Relaxed structures: In3AlSb4

In In3AlSb4, every Sb atom was replaced by N or Bi. Each began in the structure of In3AlSb4, and the atoms and the lattice relaxed within its symmetry.

In3AlSb4 (Pm), relaxed in HSE06:
{"group": "Pm", "cell": {"a": 7.484, "b": 4.547, "c": 7.88, "beta": 90.01}, "sites": [["Al", "1b", 0.4866, 0.5, 0.833], ["In", "1a", 0.4876, 0, 0.3342], ["In", "1a", 0.9896, 0, 0.671], ["In", "1b", 0.9882, 0.5, 0.1621], ["Sb", "1a", 0.3699, 0, 0.6791], ["Sb", "1a", 0.8657, 0, 0.3346], ["Sb", "1b", 0.3665, 0.5, 0.154], ["Sb", "1b", 0.846, 0.5, 0.8318]]}

In3AlN4 (Pm), relaxed in HSE06:
{"group": "Pm", "cell": {"a": 5.533, "b": 3.413, "c": 5.953, "beta": 90.19}, "sites": [["Al", "1b", 0.4871, 0.5, 0.8355], ["In", "1a", 0.4849, 0, 0.3348], ["In", "1a", 0.9853, 0, 0.6748], ["In", "1b", 0.9862, 0.5, 0.157], ["N", "1a", 0.3812, 0, 0.6935], ["N", "1a", 0.8721, 0, 0.3358], ["N", "1b", 0.375, 0.5, 0.138], ["N", "1b", 0.8282, 0.5, 0.8306]]}

In3AlBi4 (Pm), relaxed in PBEsol:
{"group": "Pm", "cell": {"a": 7.68, "b": 4.673, "c": 8.097, "beta": 90.02}, "sites": [["Al", "1b", 0.4859, 0.5, 0.8336], ["Bi", "1a", 0.3711, 0, 0.6792], ["Bi", "1a", 0.866, 0, 0.3352], ["Bi", "1b", 0.3658, 0.5, 0.1547], ["Bi", "1b", 0.8461, 0.5, 0.8304], ["In", "1a", 0.4872, 0, 0.3345], ["In", "1a", 0.9912, 0, 0.6713], ["In", "1b", 0.9868, 0.5, 0.1611]]}

In3AlBi4 (Pm), relaxed in HSE06:
{"group": "Pm", "cell": {"a": 7.714, "b": 4.685, "c": 8.119, "beta": 90.01}, "sites": [["Al", "1b", 0.4865, 0.5, 0.8335], ["Bi", "1a", 0.3703, 0, 0.6791], ["Bi", "1a", 0.8658, 0, 0.335], ["Bi", "1b", 0.3659, 0.5, 0.1543], ["Bi", "1b", 0.846, 0.5, 0.8312], ["In", "1a", 0.4877, 0, 0.3342], ["In", "1a", 0.9904, 0, 0.6712], ["In", "1b", 0.9874, 0.5, 0.1616]]}

In3AlBi4 (Pm), held on the lattice of In3AlSb4, relaxed in r2SCAN:
{"group": "Pm", "cell": {"a": 7.496, "b": 4.554, "c": 7.882, "beta": 90.02}, "sites": [["Al", "1b", 0.4856, 0.5, 0.8358], ["Bi", "1a", 0.3715, 0, 0.6831], ["Bi", "1a", 0.8659, 0, 0.3329], ["Bi", "1b", 0.3657, 0.5, 0.1569], ["Bi", "1b", 0.8439, 0.5, 0.8267], ["In", "1a", 0.4873, 0, 0.338], ["In", "1a", 0.993, 0, 0.6692], ["In", "1b", 0.9871, 0.5, 0.1574]]}

In3AlBi4 (Pm), held on the lattice of In3AlSb4, relaxed in PBEsol:
{"group": "Pm", "cell": {"a": 7.455, "b": 4.534, "c": 7.841, "beta": 90.02}, "sites": [["Al", "1b", 0.4853, 0.5, 0.8564], ["Bi", "1a", 0.3714, 0, 0.7028], ["Bi", "1a", 0.8663, 0, 0.3144], ["Bi", "1b", 0.364, 0.5, 0.1776], ["Bi", "1b", 0.8414, 0.5, 0.8049], ["In", "1a", 0.4892, 0, 0.3583], ["In", "1a", 0.9963, 0, 0.6503], ["In", "1b", 0.9861, 0.5, 0.1353]]}

In3AlBi4 (Pm), held on the lattice of In3AlSb4, relaxed in HSE06:
{"group": "Pm", "cell": {"a": 7.48, "b": 4.55, "c": 7.876, "beta": 90.01}, "sites": [["Al", "1b", 0.4854, 0.5, 0.8347], ["Bi", "1a", 0.3715, 0, 0.6817], ["Bi", "1a", 0.8661, 0, 0.3339], ["Bi", "1b", 0.3659, 0.5, 0.1559], ["Bi", "1b", 0.8443, 0.5, 0.8281], ["In", "1a", 0.4873, 0, 0.3367], ["In", "1a", 0.9924, 0, 0.6703], ["In", "1b", 0.9871, 0.5, 0.1587]]}
